Computed properties of InAl6Sb3As4 (C2/m)

This crystal was built from GaAl6P3As4 (C2/m; itself made from AlAs by substitution) by replacing P by Sb, then replacing Ga by In.

Method
r2SCAN: meta-GGA DFT (our DFT code), gave the structure
HSE06: hybrid DFT (our DFT code), relaxed for itself
PBEsol: plane-wave DFT (our DFT code), relaxed for itself

Computing times, on virtual CPUs of a shared AMD EPYC server
Method | k-points | One run
r2SCAN (our DFT code) | 9×9×3 | 96 s on 2 CPUs
PBEsol (our DFT code) | 9×9×3 | 1.9 min on 1 CPU
rSCAN (VASP) | 9×9×3 | not given
HSE06 (our DFT code) | 9×9×3 | 78 s on 12 CPUs
One run is the wall time to compute the 14-atom cell from scratch, at fixed geometry with those k-points, plus any analysis of its bands, orbitals and charges, which differs between methods.

HSE06 tends to make a metal's bands too wide and its moments too large, so a GGA is often nearer to measurement. The density of states is a broadened average over interpolated bands, and can be 20% or more from the value at the Fermi level itself.

Structure
The crystal is monoclinic (C2/m). Its primitive cell in POSCAR format:
InAl6Sb3As4
1.0
6.4599 -1.9145 0.1545
6.4599 1.9145 0.1545
-0.8957 0 11.9378
Al Sb In As
6 3 1 4
Direct
0.5501 0.5501 0.7567
0.1475 0.1475 0.0844
0.717 0.717 0.3691
0.283 0.283 0.6309
0.8524 0.8524 0.9156
0.4499 0.4499 0.2433
0.198 0.198 0.8568
0.802 0.802 0.1432
0.5 0.5 0
0 0 0.5
0.6527 0.6527 0.5757
0.3473 0.3473 0.4243
0.9167 0.9167 0.7173
0.0833 0.0833 0.2827

Properties
Formation energy (eV/atom): r2SCAN gives −0.116, HSE06 gives −0.125, PBEsol gives −0.102
Volume per atom (Å³): r2SCAN gives 21.13, HSE06 gives 20.98, PBEsol gives 20.80
Bulk modulus (GPa): PBEsol gives 74
Density of states within 0.4 eV of E_F (states/eV per atom): r2SCAN gives 0.33, HSE06 gives 0.29, PBEsol gives 0.37
Shear modulus (GPa): PBEsol gives 29
Debye temperature from elasticity (K): PBEsol gives 282

It has no band gap in r2SCAN. It has none in HSE06 either.

Stability
At 0 K, r2SCAN finds no imaginary vibration at the zone centre.